Relaxed structures: ScAl3N4

Hydrostatic pressure was applied to ScAl3N4. The atoms and the lattice relaxed at each pressure.

ScAl3N4 (Amm2), relaxed in LAK (VASP):
{"group": "Amm2", "cell": {"a": 3.188, "b": 6.415, "c": 9.056}, "sites": [["Al", "2b", 0.5, 0, 0.5021], ["Al", "4d", 0, 0.2469, 0.7496], ["N", "2a", 0, 0, 0.3746], ["N", "2a", 0, 0, 0.8601], ["N", "4e", 0.5, 0.2355, 0.6321], ["Sc", "2b", 0.5, 0, 0.9999]]}

ScAl3N4 (Amm2), relaxed in LDA (SIESTA):
{"group": "Amm2", "cell": {"a": 3.148, "b": 6.339, "c": 8.93}, "sites": [["Al", "2b", 0.5, 0, 0.5016], ["Al", "4d", 0, 0.248, 0.7497], ["N", "2a", 0, 0, 0.3744], ["N", "2a", 0, 0, 0.8621], ["N", "4e", 0.5, 0.2373, 0.6312], ["Sc", "2b", 0.5, 0, 0.0002]]}

ScAl3N4 (Amm2), at 2 GPa, relaxed in r2SCAN (VASP):
{"group": "Amm2", "cell": {"a": 3.162, "b": 6.368, "c": 8.981}, "sites": [["Al", "2b", 0.5, 0, 0.5017], ["Al", "4d", 0, 0.2473, 0.7496], ["N", "2a", 0, 0, 0.3743], ["N", "2a", 0, 0, 0.8608], ["N", "4e", 0.5, 0.2359, 0.6318], ["Sc", "2b", 0.5, 0, 0.0002]]}

ScAl3N4 (Amm2), at 2 GPa, relaxed in PBEsol (Quantum ESPRESSO):
{"group": "Amm2", "cell": {"a": 3.162, "b": 6.365, "c": 8.974}, "sites": [["Al", "2b", 0.5, 0, 0.5014], ["Al", "4d", 0, 0.2479, 0.7497], ["N", "2a", 0, 0, 0.3743], ["N", "2a", 0, 0, 0.8623], ["N", "4e", 0.5, 0.2372, 0.6312], ["Sc", "2b", 0.5, 0, 0.0003]]}

ScAl3N4 (Amm2), at 2 GPa, relaxed in LAK (VASP):
{"group": "Amm2", "cell": {"a": 3.177, "b": 6.393, "c": 9.025}, "sites": [["Al", "2b", 0.5, 0, 0.5021], ["Al", "4d", 0, 0.2471, 0.7496], ["N", "2a", 0, 0, 0.3746], ["N", "2a", 0, 0, 0.8599], ["N", "4e", 0.5, 0.2356, 0.6322], ["Sc", "2b", 0.5, 0, 0.9999]]}

ScAl3N4 (Amm2), at 2 GPa, relaxed in LDA (SIESTA):
{"group": "Amm2", "cell": {"a": 3.137, "b": 6.318, "c": 8.899}, "sites": [["Al", "2b", 0.5, 0, 0.5015], ["Al", "4d", 0, 0.2481, 0.7497], ["N", "2a", 0, 0, 0.3744], ["N", "2a", 0, 0, 0.862], ["N", "4e", 0.5, 0.2372, 0.6312], ["Sc", "2b", 0.5, 0, 0.0003]]}

ScAl3N4 (Amm2), at 4 GPa, relaxed in r2SCAN (VASP):
{"group": "Amm2", "cell": {"a": 3.152, "b": 6.348, "c": 8.95}, "sites": [["Al", "2b", 0.5, 0, 0.5016], ["Al", "4d", 0, 0.2475, 0.7496], ["N", "2a", 0, 0, 0.3743], ["N", "2a", 0, 0, 0.8607], ["N", "4e", 0.5, 0.2358, 0.6319], ["Sc", "2b", 0.5, 0, 0.0003]]}

ScAl3N4 (Amm2), at 4 GPa, relaxed in PBEsol (Quantum ESPRESSO):
{"group": "Amm2", "cell": {"a": 3.151, "b": 6.344, "c": 8.942}, "sites": [["Al", "2b", 0.5, 0, 0.5013], ["Al", "4d", 0, 0.248, 0.7497], ["N", "2a", 0, 0, 0.3743], ["N", "2a", 0, 0, 0.8622], ["N", "4e", 0.5, 0.2371, 0.6312], ["Sc", "2b", 0.5, 0, 0.0004]]}

ScAl3N4 (Amm2), at 4 GPa, relaxed in LAK (VASP):
{"group": "Amm2", "cell": {"a": 3.166, "b": 6.374, "c": 8.992}, "sites": [["Al", "2b", 0.5, 0, 0.502], ["Al", "4d", 0, 0.2472, 0.7496], ["N", "2a", 0, 0, 0.3745], ["N", "2a", 0, 0, 0.8599], ["N", "4e", 0.5, 0.2354, 0.6322], ["Sc", "2b", 0.5, 0, 0.0001]]}

ScAl3N4 (Amm2), at 4 GPa, relaxed in LDA (SIESTA):
{"group": "Amm2", "cell": {"a": 3.127, "b": 6.298, "c": 8.869}, "sites": [["Al", "2b", 0.5, 0, 0.5015], ["Al", "4d", 0, 0.2483, 0.7497], ["N", "2a", 0, 0, 0.3744], ["N", "2a", 0, 0, 0.8619], ["N", "4e", 0.5, 0.2371, 0.6312], ["Sc", "2b", 0.5, 0, 0.0003]]}

ScAl3N4 (Amm2), at 8 GPa, relaxed in r2SCAN (VASP):
{"group": "Amm2", "cell": {"a": 3.131, "b": 6.309, "c": 8.895}, "sites": [["Al", "2b", 0.5, 0, 0.5017], ["Al", "4d", 0, 0.2479, 0.7497], ["N", "2a", 0, 0, 0.3743], ["N", "2a", 0, 0, 0.8605], ["N", "4e", 0.5, 0.2358, 0.6319], ["Sc", "2b", 0.5, 0, 0.0003]]}

ScAl3N4 (Amm2), at 8 GPa, relaxed in PBEsol (Quantum ESPRESSO):
{"group": "Amm2", "cell": {"a": 3.13, "b": 6.305, "c": 8.882}, "sites": [["Al", "2b", 0.5, 0, 0.5012], ["Al", "4d", 0, 0.2483, 0.7498], ["N", "2a", 0, 0, 0.3742], ["N", "2a", 0, 0, 0.862], ["N", "4e", 0.5, 0.2368, 0.6312], ["Sc", "2b", 0.5, 0, 0.0005]]}

ScAl3N4 (Amm2), at 8 GPa, relaxed in LAK (VASP):
{"group": "Amm2", "cell": {"a": 3.145, "b": 6.338, "c": 8.928}, "sites": [["Al", "2b", 0.5, 0, 0.5016], ["Al", "4d", 0, 0.2472, 0.7496], ["N", "2a", 0, 0, 0.3741], ["N", "2a", 0, 0, 0.8601], ["N", "4e", 0.5, 0.2349, 0.6322], ["Sc", "2b", 0.5, 0, 0.0007]]}

ScAl3N4 (Amm2), at 8 GPa, relaxed in LDA (SIESTA):
{"group": "Amm2", "cell": {"a": 3.107, "b": 6.262, "c": 8.811}, "sites": [["Al", "2b", 0.5, 0, 0.5013], ["Al", "4d", 0, 0.2485, 0.7498], ["N", "2a", 0, 0, 0.3743], ["N", "2a", 0, 0, 0.8617], ["N", "4e", 0.5, 0.2368, 0.6313], ["Sc", "2b", 0.5, 0, 0.0005]]}
